Relaxed structures: V2Fe3Al

In V2Fe3Al, every Fe atom was replaced by Mn or Co. Each began in the structure of V2Fe3Al, and the atoms and the lattice relaxed within its symmetry.

V2Fe3Al (P4/mmm), spin-polarized, relaxed in r2SCAN:
{"group": "P4/mmm", "cell": {"a": 2.852, "c": 8.579}, "sites": [["Al", "1b", 0, 0, 0.5], ["Fe", "1c", 0.5, 0.5, 0], ["Fe", "2h", 0.5, 0.5, 0.3259], ["V", "2g", 0, 0, 0.1716]]}

V2Fe3Al (P4/mmm), spin-polarized, relaxed in r2SCAN+rVV10:
{"group": "P4/mmm", "cell": {"a": 2.845, "c": 8.549}, "sites": [["Al", "1b", 0, 0, 0.5], ["Fe", "1c", 0.5, 0.5, 0], ["Fe", "2h", 0.5, 0.5, 0.3257], ["V", "2g", 0, 0, 0.1712]]}

V2Mn3Al (P4/mmm), spin-polarized, relaxed in r2SCAN+rVV10 (doubtful):
{"group": "P4/mmm", "cell": {"a": 3.05, "c": 8.785}, "sites": [["Al", "1b", 0, 0, 0.5], ["Mn", "1c", 0.5, 0.5, 0], ["Mn", "2h", 0.5, 0.5, 0.328], ["V", "2g", 0, 0, 0.1713]]}

V2Co3Al (P4/mmm), spin-polarized, relaxed in r2SCAN+rVV10:
{"group": "P4/mmm", "cell": {"a": 2.868, "c": 8.599}, "sites": [["Al", "1b", 0, 0, 0.5], ["Co", "1c", 0.5, 0.5, 0], ["Co", "2h", 0.5, 0.5, 0.3261], ["V", "2g", 0, 0, 0.1684]]}

V2Co3Al (P4/mmm), spin-polarized, relaxed in HSE06:
{"group": "P4/mmm", "cell": {"a": 2.891, "c": 8.671}, "sites": [["Al", "1b", 0, 0, 0.5], ["Co", "1c", 0.5, 0.5, 0], ["Co", "2h", 0.5, 0.5, 0.3262], ["V", "2g", 0, 0, 0.1685]]}

V2Co3Al (P4/mmm), spin-polarized, relaxed in HSE12s (doubtful):
{"group": "P4/mmm", "cell": {"a": 2.928, "c": 8.876}, "sites": [["Al", "1b", 0, 0, 0.5], ["Co", "1c", 0.5, 0.5, 0], ["Co", "2h", 0.5, 0.5, 0.3283], ["V", "2g", 0, 0, 0.1674]]}
